Trigonal LiCo3Fe3Ge4 from first principles

The starting structure is that of LiFe6Ge4 (R-3m), with half of the Fe replaced by Co in one ordered arrangement.

The geometry is from PBE (VASP, 520 eV cutoff) under symmetry constraints. Values from the machine-learned potential PET-OMat-S follow a separate relaxation.

Computing times, on virtual CPUs of a shared server
Method | k-points | One run
PBE (VASP) | 8×8×8 | 3 min on 8 CPUs
PET-OMat-S | n/a | under 1 s on 1 CPU
One run is the wall time to compute the 11-atom cell from scratch, at fixed geometry with those k-points, plus any analysis of its bands, orbitals and charges, which differs between methods.

The density of states is a broadened average over interpolated bands, and can be 20% or more from the value at the Fermi level itself. The spins were started parallel, and another order may lie lower. The k-mesh alone can make changes of about 3% in the density of states, so its trend here is hardly resolved.

Property | PBE | PET-OMat-S
Formation energy (eV/atom) | −0.190 | −0.180
Spin moment per atom (μB) | 0.54 | n/a
Volume per atom (Å³) | 12.60 | 12.59
Bulk modulus (GPa) | n/a | 138
Density of states within 0.4 eV of E_F (states/eV per atom) | 0.85 | n/a

It has no band gap in PBE, and the states at the Fermi level are mainly Co d and Fe d.

At 0 K, PET-OMat-S finds a vibration that is very soft or unstable.

data_LiCo3Fe3Ge4
_symmetry_space_group_name_H-M 'R3m'
_symmetry_Int_Tables_number 160
_cell_length_a 5.012
_cell_length_b 5.012
_cell_length_c 19.118
_cell_angle_alpha 90
_cell_angle_beta 90
_cell_angle_gamma 120
loop_
_atom_site_label
_atom_site_fract_x
_atom_site_fract_y
_atom_site_fract_z
Li1 0 0 0.9968
Fe1 0.1706 0.3413 0.2301
Co1 0.0094 0.5047 0.104
Ge1 0 0 0.869
Ge2 0 0 0.6724
Ge3 0 0 0.3347
Ge4 0 0 0.1249